Crystal record: RbLiCdO2 (C2/m)

This crystal was derived from NaLiCdO2 (C2/m) by replacing Na by Rb.

How was it computed?
The DFT code relaxed the cell in r2SCAN, with the DFT code's soft PAW datasets, plane waves to 500 eV, Gaussian smearing of 0.02 eV. That geometry also served for the hybrid HSE06. A copy was also relaxed with PBEsol.

Computing times, on virtual CPUs of a shared Intel Xeon server
Method | k-points | One run
r2SCAN | 8×8×4 | 2.6 min on 2 CPUs
PBEsol | 8×8×4 | 3.3 min on 1 CPU
HSE06 | 5×5×2 | 1.8 min on 2 CPUs
HISS | 5×5×2 | 2.2 min on 2 CPUs
One run is the wall time to compute the 10-atom cell from scratch, at fixed geometry with those k-points, plus any analysis of its bands, orbitals and charges, which differs between methods.

What does the calculation predict?
Property | r2SCAN | HSE06 | PBEsol
Band gap (eV) | 1.73 | 2.64 | 1.31
Formation energy (eV/atom) | −1.476 | n/a | −1.356
Volume per atom (Å³) | 16.23 | n/a | 16.01
Mean static permittivity | 8.9 | n/a | 9.7

In r2SCAN the gap is nearly direct; the valence edge is mainly O p. The hybrid HISS in a DFT program disagrees on the band gap, giving 3.33 eV.

What is known of its stability?
At 0 K, r2SCAN finds no imaginary vibration at the zone centre, though the machine-learned potential MACE-MPA-0+D3(BJ) finds almost no stiffness against one strain.

Where are the atoms?
The crystal is monoclinic (C2/m). Its primitive cell in JSON:
{"lattice_angstrom": [[-1.8069, -5.7394, -0.201], [1.8069, -5.7394, -0.201], [0.0, 1.2268, 7.8677]], "species": ["Li", "Li", "O", "O", "O", "O", "Rb", "Rb", "Cd", "Cd"], "fractional": [[0.1886, 0.1886, 0.5481], [0.8114, 0.8114, 0.4519], [0.1352, 0.1352, 0.7894], [0.8648, 0.8648, 0.2106], [0.3604, 0.3604, 0.5557], [0.6396, 0.6396, 0.4443], [0.1662, 0.1662, 0.1496], [0.8338, 0.8338, 0.8504], [0.4544, 0.4544, 0.3159], [0.5456, 0.5456, 0.6841]]}